Relaxed structures: Al5P2Sb3

In Al5P2Sb3, every Al atom was replaced by Ga or In. Each began in the structure of Al5P2Sb3, and the atoms and the lattice relaxed within its symmetry.

Al5P2Sb3 (I-4m2), relaxed in PBEsol:
{"group": "I-4m2", "cell": {"a": 4.158, "c": 29.349}, "sites": [["Al", "2a", 0, 0, 0], ["Al", "4e", 0, 0, 0.1956], ["Al", "4e", 0, 0, 0.391], ["P", "4f", 0, 0.5, 0.6523], ["Sb", "2c", 0, 0.5, 0.25], ["Sb", "4f", 0, 0.5, 0.0545]]}

Ga5P2Sb3 (I-4m2), relaxed in PBEsol:
{"group": "I-4m2", "cell": {"a": 4.133, "c": 29.185}, "sites": [["Ga", "2a", 0, 0, 0], ["Ga", "4e", 0, 0, 0.1959], ["Ga", "4e", 0, 0, 0.3917], ["P", "4f", 0, 0.5, 0.6521], ["Sb", "2c", 0, 0.5, 0.25], ["Sb", "4f", 0, 0.5, 0.054]]}

In5P2Sb3 (I-4m2), relaxed in r2SCAN:
{"group": "I-4m2", "cell": {"a": 4.453, "c": 31.454}, "sites": [["In", "2a", 0, 0, 0], ["In", "4e", 0, 0, 0.1962], ["In", "4e", 0, 0, 0.392], ["P", "4f", 0, 0.5, 0.652], ["Sb", "2c", 0, 0.5, 0.25], ["Sb", "4f", 0, 0.5, 0.0539]]}

In5P2Sb3 (I-4m2), relaxed in PBEsol:
{"group": "I-4m2", "cell": {"a": 4.431, "c": 31.268}, "sites": [["In", "2b", 0, 0, 0.5], ["In", "4e", 0, 0, 0.1081], ["In", "4e", 0, 0, 0.3039], ["P", "4f", 0, 0.5, 0.1521], ["Sb", "2d", 0, 0.5, 0.75], ["Sb", "4f", 0, 0.5, 0.554]]}

Ga5P2Sb3 (I-4m2), held on the lattice of Al5P2Sb3, relaxed in r2SCAN:
{"group": "I-4m2", "cell": {"a": 4.166, "c": 29.472}, "sites": [["Ga", "2a", 0, 0, 0], ["Ga", "4e", 0, 0, 0.196], ["Ga", "4e", 0, 0, 0.3919], ["P", "4f", 0, 0.5, 0.652], ["Sb", "2c", 0, 0.5, 0.25], ["Sb", "4f", 0, 0.5, 0.0539]]}

Ga5P2Sb3 (I-4m2), held on the lattice of Al5P2Sb3, relaxed in PBEsol:
{"group": "I-4m2", "cell": {"a": 4.158, "c": 29.349}, "sites": [["Ga", "2a", 0, 0, 0], ["Ga", "4e", 0, 0, 0.1959], ["Ga", "4e", 0, 0, 0.3917], ["P", "4f", 0, 0.5, 0.6521], ["Sb", "2c", 0, 0.5, 0.25], ["Sb", "4f", 0, 0.5, 0.054]]}
